Relaxed structures: CaMoO4

In CaMoO4, one O atom in 16 was replaced by H or As. All runs used one cell of 24 atoms, in which the atoms and the lattice relaxed.

H substituting for O in CaMoO4 (I41/a), 1 in 16, spin-polarized, relaxed in HSE06:
24
Lattice="2.5985 2.6266 5.6925 -2.7047 -2.6156 5.7363 5.2528 -5.1921 -0.0537" pbc="T T T"
Ca -0.034 -0.053 0.1
O 4.024 -4.43 1.943
O 1.376 -0.789 1.914
Ca 0.039 -2.654 2.836
H 3.234 -6.301 3.648
O 1.748 -3.886 3.781
O 3.393 -1.203 3.837
O 1.862 1.312 3.785
O 0.629 -1.217 4.723
O 4.455 -3.906 4.76
Ca 2.542 -2.662 5.643
Mo -0.046 -5.227 5.692
Mo 5.175 -5.181 5.712
O 3.877 -6.004 6.577
O 1.186 -4.45 6.66
O 4.072 -0.836 6.675
O 1.223 0.767 6.716
O 3.837 -3.441 7.563
O 1.176 -1.835 7.588
Mo 5.121 -2.458 8.321
Ca 2.556 -5.192 8.561
Mo -0.077 -2.583 8.579
O 3.36 -3.86 10.459
O 1.728 -1.328 10.474

H substituting for O in CaMoO4 (I41/a), 1 in 16, spin-polarized, relaxed in PBEsol:
24
Lattice="2.6133 2.6136 5.6139 -2.68 -2.5978 5.6366 5.1985 -5.1167 -0.0374" pbc="T T T"
Ca -0.031 -0.035 0.073
O 3.996 -4.342 1.92
O 1.364 -0.815 1.854
Ca 0.024 -2.612 2.792
Ca 5.218 -2.528 2.806
H 3.241 -6.272 3.621
O 1.709 -3.862 3.752
O 3.406 -1.18 3.795
O 1.834 1.305 3.754
O 0.67 -1.203 4.646
O 4.387 -3.849 4.673
Mo -0.05 -5.15 5.604
Ca 2.535 -2.602 5.566
Mo 5.138 -5.095 5.666
O 3.842 -5.964 6.531
O 1.188 -4.359 6.586
O 4.06 -0.842 6.6
O 1.239 0.829 6.648
O 3.84 -3.433 7.426
O 1.198 -1.76 7.434
Mo 5.118 -2.438 8.212
Mo -0.063 -2.553 8.417
O 3.387 -3.796 10.278
O 1.717 -1.269 10.287

H substituting for O in CaMoO4 (I41/a), 1 in 16, spin-polarized, relaxed in r2SCAN:
24
Lattice="2.6129 2.6255 5.6567 -2.6838 -2.6068 5.6803 5.2273 -5.1631 -0.0408" pbc="T T T"
Ca -0.029 -0.04 0.078
O 4.014 -4.391 1.936
O 1.37 -0.805 1.882
Ca 0.035 -2.635 2.81
Ca 5.237 -2.557 2.821
H 3.263 -6.319 3.641
O 1.732 -3.882 3.773
O 3.413 -1.194 3.818
O 1.842 1.309 3.777
O 4.421 -3.882 4.717
O 0.669 -1.21 4.681
Mo -0.039 -5.189 5.637
Ca 2.548 -2.626 5.611
Mo 5.17 -5.143 5.69
O 3.87 -5.991 6.56
O 1.192 -4.401 6.624
O 4.064 -0.832 6.631
O 1.24 0.813 6.683
O 3.846 -3.439 7.503
O 1.197 -1.786 7.503
Mo 5.14 -2.469 8.292
Mo -0.059 -2.568 8.495
O 3.397 -3.83 10.363
O 1.732 -1.288 10.371

H substituting for O in CaMoO4 (I41/a), 1 in 16, spin-polarized, relaxed in r2SCAN+rVV10:
24
Lattice="2.6134 2.617 5.62 -2.669 -2.593 5.6339 5.1997 -5.1274 -0.036" pbc="T T T"
Ca -0.027 -0.033 0.067
O 3.997 -4.354 1.924
O 1.365 -0.81 1.86
Ca 0.031 -2.615 2.79
Ca 5.212 -2.535 2.807
H 3.263 -6.298 3.63
O 1.716 -3.869 3.757
O 3.412 -1.181 3.796
O 1.829 1.304 3.758
O 0.684 -1.198 4.645
O 4.393 -3.854 4.68
Mo -0.038 -5.15 5.591
Ca 2.543 -2.598 5.573
Mo 5.15 -5.101 5.661
O 3.853 -5.962 6.523
O 1.188 -4.359 6.584
O 4.054 -0.827 6.59
O 1.241 0.834 6.646
O 3.84 -3.426 7.443
O 1.2 -1.754 7.438
Mo 5.133 -2.46 8.241
Mo -0.054 -2.55 8.423
O 3.401 -3.798 10.281
O 1.727 -1.264 10.287

H substituting for O in CaMoO4 (I41/a), 1 in 16, spin-polarized, relaxed in HSE12s:
24
Lattice="2.5942 2.6181 5.652 -2.6951 -2.6021 5.6909 5.2301 -5.1612 -0.0533" pbc="T T T"
Ca -0.03 -0.051 0.097
O 4.004 -4.393 1.922
O 1.378 -0.79 1.898
Ca 0.035 -2.635 2.817
H 3.217 -6.256 3.622
O 1.73 -3.874 3.758
O 3.386 -1.19 3.81
O 1.855 1.301 3.76
O 4.435 -3.886 4.724
O 0.633 -1.201 4.691
Mo -0.044 -5.198 5.649
Ca 2.532 -2.643 5.598
Mo 5.155 -5.145 5.676
O 3.868 -5.976 6.532
O 1.176 -4.416 6.61
O 4.074 -0.835 6.636
O 1.217 0.778 6.672
O 3.831 -3.428 7.494
O 1.168 -1.813 7.527
Mo 5.101 -2.431 8.244
Ca 2.547 -5.161 8.494
Mo -0.075 -2.567 8.511
O 3.35 -3.831 10.38
O 1.719 -1.323 10.395

As substituting for O in CaMoO4 (I41/a), 1 in 16, spin-polarized, relaxed in HSE06:
24
Lattice="2.7409 2.3397 5.8504 -2.4779 -2.8825 5.9793 5.7508 -5.7517 0.3649" pbc="T T T"
Ca 0.203 -0.296 0.434
O 4.341 -4.823 2.128
O 1.541 -0.992 2.188
Ca 0.381 -2.98 3.11
Mo 2.882 -0.297 3.131
O 2.257 -4.183 4
O 3.602 -1.664 3.972
O 2.224 0.864 4.233
As 3.701 -7.143 4.434
O 0.959 -1.756 5.145
O 5.218 -5 5.353
Mo 0.222 -0.407 6.036
Ca 2.859 -3.065 6.054
O 1.709 -5.06 6.935
O 4.301 -1.281 6.947
O 1.516 0.35 6.962
O 4.734 -6.834 7.498
O 4.385 -3.92 7.914
O 1.655 -2.402 8.114
Ca 3.045 -5.729 8.789
Mo 5.667 -3.141 8.843
O 3.619 -4.601 10.805
O 2.336 -2.035 11.044
Mo 3.055 -3.386 11.901

As substituting for O in CaMoO4 (I41/a), 1 in 16, spin-polarized, relaxed in PBEsol:
24
Lattice="2.6505 2.4527 5.7887 -2.5153 -2.797 5.883 5.4526 -5.5412 0.2175" pbc="T T T"
Ca 0.141 -0.306 0.353
O 4.131 -4.666 1.971
O 1.465 -0.984 2.078
Mo 2.741 -0.209 3.068
O 2.003 -3.971 3.872
O 3.533 -1.516 3.995
O 1.987 1.022 4.077
As 3.397 -6.885 4.275
O 0.761 -1.482 4.873
O 4.798 -4.356 5.182
Ca 2.758 -2.966 5.883
Mo 5.511 -5.711 6.087
O 1.531 -4.86 6.842
O 4.158 -1.166 6.847
O 1.422 0.449 6.846
O 4.36 -6.478 7.219
O 3.987 -3.697 7.776
O 1.453 -2.23 7.929
Mo 5.304 -2.809 8.596
Ca 2.849 -0.443 8.728
Ca 2.862 -5.606 8.796
O 3.606 -4.358 10.655
O 2.088 -1.809 10.809
Mo 2.858 -3.134 11.701

As substituting for O in CaMoO4 (I41/a), 1 in 16, spin-polarized, relaxed in r2SCAN:
24
Lattice="2.6874 2.4742 5.8302 -2.5376 -2.7915 5.9066 5.5123 -5.5545 0.2117" pbc="T T T"
Ca 0.141 -0.286 0.351
O 4.155 -4.658 1.98
O 1.48 -0.961 2.086
Mo 2.771 -0.195 3.067
O 2.038 -3.993 3.896
O 3.538 -1.516 3.982
O 2.025 1.027 4.089
As 3.481 -6.921 4.243
O 0.8 -1.494 4.94
O 4.868 -4.4 5.194
Ca 2.787 -2.947 5.915
Mo 0.093 -0.171 5.913
O 1.552 -4.849 6.864
O 4.203 -1.135 6.895
O 1.452 0.477 6.865
O 4.433 -6.472 7.249
O 4.067 -3.682 7.831
O 1.479 -2.213 7.97
Mo 5.377 -2.798 8.652
Ca 2.889 -5.6 8.84
Ca 2.91 -0.428 8.786
O 3.569 -4.332 10.727
O 2.12 -1.786 10.882
Mo 2.895 -3.1 11.783

As substituting for O in CaMoO4 (I41/a), 1 in 16, spin-polarized, relaxed in r2SCAN+rVV10:
24
Lattice="2.645 2.4943 5.7961 -2.5572 -2.7659 5.8787 5.4181 -5.481 0.1628" pbc="T T T"
Ca 0.103 -0.274 0.319
O 4.081 -4.588 1.929
O 1.449 -0.953 2.045
Mo 2.719 -0.16 3.029
O 1.962 -3.934 3.856
O 3.5 -1.461 3.961
O 1.936 1.076 4.018
As 3.407 -6.827 4.182
O 0.77 -1.445 4.889
O 4.739 -4.261 5.128
Ca 2.698 -2.883 5.859
Mo 5.459 -5.618 6.033
O 1.472 -4.775 6.828
O 4.128 -1.098 6.845
O 1.404 0.507 6.82
O 4.307 -6.381 7.162
O 3.941 -3.621 7.773
O 1.4 -2.153 7.899
Mo 5.252 -2.703 8.556
Ca 2.818 -0.373 8.704
Ca 2.822 -5.565 8.833
O 3.528 -4.278 10.687
O 2.019 -1.736 10.786
Mo 2.802 -3.032 11.706

As substituting for O in CaMoO4 (I41/a), 1 in 16, spin-polarized, relaxed in HSE12s:
24
Lattice="2.7297 2.3446 5.8058 -2.4717 -2.8609 5.9245 5.7365 -5.7379 0.3475" pbc="T T T"
Ca 0.202 -0.298 0.432
O 4.317 -4.806 2.09
O 1.548 -0.996 2.163
Ca 0.368 -2.967 3.071
Mo 2.875 -0.298 3.106
O 3.597 -1.651 3.949
O 2.24 -4.16 3.954
O 2.213 0.857 4.196
As 3.682 -7.108 4.379
O 0.949 -1.734 5.088
O 5.227 -4.964 5.305
Ca 2.844 -3.04 5.995
Mo 0.231 -0.392 5.987
O 1.694 -5.026 6.873
O 4.299 -1.273 6.89
O 1.528 0.343 6.911
O 4.732 -6.801 7.422
O 4.361 -3.895 7.837
O 1.642 -2.383 8.037
Ca 3.038 -5.706 8.711
Mo 5.633 -3.105 8.753
O 3.617 -4.55 10.702
O 2.318 -2.009 10.943
Mo 3.044 -3.349 11.793
